Relaxed structures: VW3MoC4N

A uniaxial stress strained VW3MoC4N along [100]. Positive strain is tensile. Indices refer to the conventional cell of the ordered crystal (Cm). The atoms and the rest of the lattice relaxed, so that the only stress is the imposed one.

VW3MoC4N (Cm), relaxed in r2SCAN (VASP):
{"group": "Cm", "cell": {"a": 12.272, "b": 2.89, "c": 5.733, "beta": 95.37}, "sites": [["C", "2a", 0.0333, 0.5, 0.1307], ["C", "2a", 0.1351, 0, 0.537], ["C", "2a", 0.3329, 0, 0.3343], ["C", "2a", 0.4321, 0.5, 0.7328], ["Mo", "2a", 0.4986, 0, 0.5021], ["N", "2a", 0.2334, 0.5, 0.9322], ["V", "2a", 0.3008, 0, 0.6991], ["W", "2a", 0.101, 0, 0.8985], ["W", "2a", 0.2003, 0.5, 0.3041], ["W", "2a", 0.3992, 0.5, 0.0959]]}

VW3MoC4N (Cm), relaxed in PBEsol (VASP):
{"group": "Cm", "cell": {"a": 12.217, "b": 2.873, "c": 5.7, "beta": 95.46}, "sites": [["C", "2a", 0.0332, 0.5, 0.1311], ["C", "2a", 0.135, 0, 0.5366], ["C", "2a", 0.333, 0, 0.3354], ["C", "2a", 0.4319, 0.5, 0.7322], ["Mo", "2a", 0.4987, 0, 0.5021], ["N", "2a", 0.2337, 0.5, 0.9311], ["V", "2a", 0.3006, 0, 0.6998], ["W", "2a", 0.1011, 0, 0.8985], ["W", "2a", 0.2004, 0.5, 0.3038], ["W", "2a", 0.3991, 0.5, 0.096]]}

VW3MoC4N (Cm), +0.75% uniaxial strain along [100], relaxed in r2SCAN (VASP):
{"group": "Cm", "cell": {"a": 12.364, "b": 2.886, "c": 5.725, "beta": 95.33}, "sites": [["C", "2a", 0.0677, 0, 0.2671], ["C", "2a", 0.1671, 0.5, 0.6655], ["C", "2a", 0.365, 0.5, 0.4632], ["C", "2a", 0.4667, 0, 0.8692], ["Mo", "2a", 0.0014, 0.5, 0.4981], ["N", "2a", 0.2666, 0, 0.0677], ["V", "2a", 0.1992, 0.5, 0.3009], ["W", "2a", 0.1008, 0, 0.9041], ["W", "2a", 0.2996, 0, 0.6961], ["W", "2a", 0.3991, 0.5, 0.1014]]}

VW3MoC4N (Cm), +0.75% uniaxial strain along [100], relaxed in PBEsol (VASP):
{"group": "Cm", "cell": {"a": 12.309, "b": 2.869, "c": 5.692, "beta": 95.43}, "sites": [["C", "2a", 0.0332, 0.5, 0.1312], ["C", "2a", 0.1349, 0, 0.5364], ["C", "2a", 0.333, 0, 0.3357], ["C", "2a", 0.4321, 0.5, 0.7323], ["Mo", "2a", 0.4987, 0, 0.5019], ["N", "2a", 0.2337, 0.5, 0.9311], ["V", "2a", 0.3005, 0, 0.6998], ["W", "2a", 0.1011, 0, 0.8985], ["W", "2a", 0.2004, 0.5, 0.3036], ["W", "2a", 0.3991, 0.5, 0.096]]}

VW3MoC4N (Cm), +1.5% uniaxial strain along [100], relaxed in r2SCAN (VASP):
{"group": "Cm", "cell": {"a": 12.456, "b": 2.882, "c": 5.717, "beta": 95.29}, "sites": [["C", "2a", 0.0332, 0.5, 0.1308], ["C", "2a", 0.1349, 0, 0.5366], ["C", "2a", 0.3328, 0, 0.3348], ["C", "2a", 0.4325, 0.5, 0.733], ["Mo", "2a", 0.4986, 0, 0.5018], ["N", "2a", 0.2333, 0.5, 0.9322], ["V", "2a", 0.3007, 0, 0.6992], ["W", "2a", 0.1009, 0, 0.8986], ["W", "2a", 0.2004, 0.5, 0.3038], ["W", "2a", 0.3992, 0.5, 0.0959]]}

VW3MoC4N (Cm), +1.5% uniaxial strain along [100], relaxed in PBEsol (VASP):
{"group": "Cm", "cell": {"a": 12.401, "b": 2.865, "c": 5.684, "beta": 95.4}, "sites": [["C", "2a", 0.0331, 0.5, 0.1313], ["C", "2a", 0.1348, 0, 0.5363], ["C", "2a", 0.333, 0, 0.3359], ["C", "2a", 0.4322, 0.5, 0.7323], ["Mo", "2a", 0.4987, 0, 0.5018], ["N", "2a", 0.2337, 0.5, 0.9311], ["V", "2a", 0.3004, 0, 0.6999], ["W", "2a", 0.101, 0, 0.8985], ["W", "2a", 0.2005, 0.5, 0.3035], ["W", "2a", 0.3991, 0.5, 0.0961]]}

VW3MoC4N (Cm), +2.25% uniaxial strain along [100], relaxed in r2SCAN (VASP):
{"group": "Cm", "cell": {"a": 12.548, "b": 2.878, "c": 5.709, "beta": 95.24}, "sites": [["C", "2a", 0.0332, 0.5, 0.1309], ["C", "2a", 0.1348, 0, 0.5365], ["C", "2a", 0.3328, 0, 0.335], ["C", "2a", 0.4327, 0.5, 0.733], ["Mo", "2a", 0.4986, 0, 0.5016], ["N", "2a", 0.2333, 0.5, 0.9322], ["V", "2a", 0.3007, 0, 0.6992], ["W", "2a", 0.1008, 0, 0.8986], ["W", "2a", 0.2005, 0.5, 0.3037], ["W", "2a", 0.3993, 0.5, 0.096]]}

VW3MoC4N (Cm), +2.25% uniaxial strain along [100], relaxed in PBEsol (VASP):
{"group": "Cm", "cell": {"a": 12.492, "b": 2.861, "c": 5.676, "beta": 95.37}, "sites": [["C", "2a", 0.0331, 0.5, 0.1314], ["C", "2a", 0.1347, 0, 0.5361], ["C", "2a", 0.333, 0, 0.3361], ["C", "2a", 0.4324, 0.5, 0.7324], ["Mo", "2a", 0.4987, 0, 0.5016], ["N", "2a", 0.2337, 0.5, 0.9311], ["V", "2a", 0.3004, 0, 0.6999], ["W", "2a", 0.101, 0, 0.8986], ["W", "2a", 0.2006, 0.5, 0.3033], ["W", "2a", 0.3991, 0.5, 0.0961]]}

VW3MoC4N (Cm), +2.25% uniaxial strain along [100], other dimensions held, relaxed in r2SCAN (VASP):
{"group": "Cm", "cell": {"a": 12.548, "b": 2.89, "c": 5.735, "beta": 95.5}, "sites": [["C", "2a", 0.0332, 0.5, 0.1307], ["C", "2a", 0.1349, 0, 0.5366], ["C", "2a", 0.3328, 0, 0.3344], ["C", "2a", 0.4327, 0.5, 0.733], ["Mo", "2a", 0.4987, 0, 0.5017], ["N", "2a", 0.2331, 0.5, 0.9327], ["V", "2a", 0.3008, 0, 0.6991], ["W", "2a", 0.1008, 0, 0.8987], ["W", "2a", 0.2004, 0.5, 0.3039], ["W", "2a", 0.3992, 0.5, 0.0959]]}

VW3MoC4N (Cm), +2.25% uniaxial strain along [100], other dimensions held, relaxed in PBEsol (VASP):
{"group": "Cm", "cell": {"a": 12.492, "b": 2.873, "c": 5.701, "beta": 95.58}, "sites": [["C", "2a", 0.0331, 0.5, 0.1312], ["C", "2a", 0.1348, 0, 0.5362], ["C", "2a", 0.333, 0, 0.3356], ["C", "2a", 0.4325, 0.5, 0.7324], ["Mo", "2a", 0.4987, 0, 0.5017], ["N", "2a", 0.2335, 0.5, 0.9316], ["V", "2a", 0.3005, 0, 0.6998], ["W", "2a", 0.1009, 0, 0.8986], ["W", "2a", 0.2005, 0.5, 0.3035], ["W", "2a", 0.3991, 0.5, 0.096]]}
